Relaxed structures: TiWB2

One point defect at a time was put into TiWB2: Ti vacancy; W vacancy; Ti-on-W antisite. The perfect cell has 28 atoms. Its lattice was held, and the atoms relaxed.

A neutral Ti vacancy in TiWB2 (Amm2), 28-atom cell, relaxed in r2SCAN:
27
Lattice="-3.0713 6.3422 0 3.0713 4.7566 4.2041 3.0713 4.7566 -4.2041" pbc="T T T"
W 1.535 6.337 -2.47
W 1.536 9.518 -2.47
B 0.001 4.75 -1.756
B 0.004 7.918 -1.752
B 3.067 7.937 -1.752
B 3.071 11.106 -1.756
B 3.071 4.757 -1.722
B 1.536 7.928 -0.756
B 1.547 4.759 -0.725
B -1.537 7.919 -0.742
B 4.609 7.936 -0.742
B 1.524 11.097 -0.725
Ti 0.002 3.18 -0.001
Ti -0.015 6.342 -0.003
Ti 3.077 6.351 -0.003
Ti -0.006 9.505 -0.003
Ti 3.086 9.514 -0.003
Ti 3.069 12.675 -0.001
W -1.544 7.935 1.735
W 1.536 7.928 1.746
W 4.616 7.92 1.735
W 1.556 4.766 1.763
W 1.515 11.09 1.763
B 3.077 6.311 2.491
B -0.006 9.545 2.491
B 1.551 6.327 3.482
B 1.521 9.528 3.482

A neutral Ti vacancy in TiWB2 (Amm2), 28-atom cell, relaxed in PBEsol:
27
Lattice="-3.0602 6.3128 0 3.0602 4.7346 4.1843 3.0602 4.7346 -4.1843" pbc="T T T"
W 1.531 6.306 -2.462
W 1.529 9.476 -2.462
B 0.001 4.73 -1.747
B 3.06 4.735 -1.711
B 0.003 7.882 -1.745
B 3.057 7.9 -1.745
B 3.06 11.052 -1.747
B 1.541 4.737 -0.718
B -1.533 7.881 -0.732
B 1.53 7.891 -0.747
B 4.593 7.901 -0.732
B 1.519 11.045 -0.718
Ti 0.002 3.168 -0.003
Ti -0.012 6.312 -0.004
Ti 3.067 6.322 -0.004
Ti -0.007 9.46 -0.004
Ti 3.072 9.47 -0.004
Ti 3.059 12.614 -0.003
W -1.539 7.898 1.724
W 1.53 7.891 1.737
W 4.599 7.884 1.724
W 1.549 4.744 1.75
W 1.511 11.038 1.75
B 3.066 6.284 2.478
B -0.006 9.498 2.478
B 1.546 6.295 3.47
B 1.514 9.487 3.47

A neutral W vacancy in TiWB2 (Amm2), 28-atom cell, relaxed in r2SCAN:
27
Lattice="-3.0713 6.3422 0 3.0713 4.7566 4.2041 3.0713 4.7566 -4.2041" pbc="T T T"
W 1.527 9.504 -2.462
W 1.545 6.341 -2.444
B -0.01 4.768 -1.75
B 0.008 11.099 -1.754
B 3.063 11.098 -1.754
B 0.003 7.928 -1.736
B 3.071 7.928 -1.706
B -1.529 7.924 -0.775
B 1.536 11.099 -0.831
B 1.548 4.756 -0.703
B 1.545 7.932 -0.707
B 4.598 7.923 -0.707
Ti 0 3.171 -0.006
Ti -0.025 6.341 -0.041
Ti 3.098 6.307 0.034
Ti 0.03 9.54 0.029
Ti 3.045 9.548 0.034
Ti 3.041 12.658 0.029
W -1.527 7.937 1.742
W 1.527 4.758 1.76
W 1.532 7.882 1.752
W 4.61 7.973 1.752
B 3.081 6.331 2.454
B -0.003 9.513 2.468
B 1.529 9.517 3.429
B 1.523 6.343 3.501
Ti 0.025 11.1 4.163

A neutral W vacancy in TiWB2 (Amm2), 28-atom cell, relaxed in PBEsol:
27
Lattice="-3.0602 6.3128 0 3.0602 4.7346 4.1843 3.0602 4.7346 -4.1843" pbc="T T T"
W 1.52 9.459 -2.455
W 1.54 6.312 -2.435
B -0.012 4.748 -1.743
B 0.002 7.889 -1.73
B 3.06 7.891 -1.701
B 0.007 11.048 -1.745
B 3.053 11.046 -1.745
B -1.523 7.889 -0.763
B 1.53 11.047 -0.827
B 1.541 4.735 -0.697
B 1.539 7.895 -0.7
B 4.581 7.887 -0.7
Ti 0 3.156 -0.009
Ti -0.022 6.311 -0.038
Ti 3.088 6.277 0.033
Ti 0.031 9.495 0.027
Ti 3.032 9.505 0.033
Ti 3.029 12.6 0.027
W 1.52 4.736 1.749
W 1.528 7.846 1.742
W -1.52 7.901 1.729
W 4.592 7.936 1.742
B 3.072 6.299 2.441
B -0.002 9.471 2.455
B 1.523 9.472 3.421
B 1.519 6.312 3.487
Ti 0.022 11.049 4.146

A neutral Ti-on-W antisite in TiWB2 (Amm2), 28-atom cell, relaxed in r2SCAN:
28
Lattice="-3.0713 6.3422 0 3.0713 4.7566 4.2041 3.0713 4.7566 -4.2041" pbc="T T T"
W 1.525 6.345 -2.458
W 1.542 9.511 -2.465
B -0.002 4.757 -1.736
B -0.001 7.929 -1.737
B 3.071 7.928 -1.735
B 0.003 11.097 -1.745
B 3.069 11.1 -1.745
B 1.536 11.099 -0.75
B 1.535 4.753 -0.725
B -1.534 7.925 -0.736
B 1.535 7.93 -0.722
B 4.607 7.926 -0.722
Ti 0 3.171 0.001
Ti -0.006 6.346 -0.008
Ti 3.068 6.345 0.002
Ti 0.002 9.517 0.002
Ti 3.075 9.51 0.002
Ti 3.07 12.681 0.002
W 1.547 4.754 1.746
W -1.542 7.93 1.739
W 1.533 7.922 1.739
W 4.609 7.934 1.739
Ti 1.536 11.099 1.742
B 3.074 6.342 2.468
B 0.001 9.512 2.467
B 1.537 6.346 3.479
B 1.534 9.516 3.468
Ti 0.006 11.095 4.196

A neutral Ti-on-W antisite in TiWB2 (Amm2), 28-atom cell, relaxed in PBEsol:
28
Lattice="-3.0602 6.3128 0 3.0602 4.7346 4.1843 3.0602 4.7346 -4.1843" pbc="T T T"
W 1.535 9.467 -2.456
W 1.521 6.315 -2.45
B -0.003 4.736 -1.73
B -0.001 7.891 -1.731
B 3.06 7.891 -1.727
B 0.002 11.046 -1.737
B 3.058 11.049 -1.737
B 1.529 4.732 -0.717
B -1.528 7.888 -0.729
B 1.53 7.893 -0.714
B 4.591 7.889 -0.714
B 1.53 11.047 -0.743
Ti 0 3.156 0
Ti -0.006 6.316 -0.009
Ti 3.058 6.315 0.002
Ti 0.002 9.473 0.002
Ti 3.063 9.467 0.002
Ti 3.058 12.622 0.002
W 1.539 4.732 1.735
W -1.535 7.893 1.728
W 1.528 7.885 1.73
W 4.592 7.897 1.73
Ti 1.53 11.047 1.731
B 3.063 6.311 2.454
B 0.001 9.469 2.454
B 1.531 6.316 3.468
B 1.528 9.472 3.455
Ti 0.006 11.044 4.175
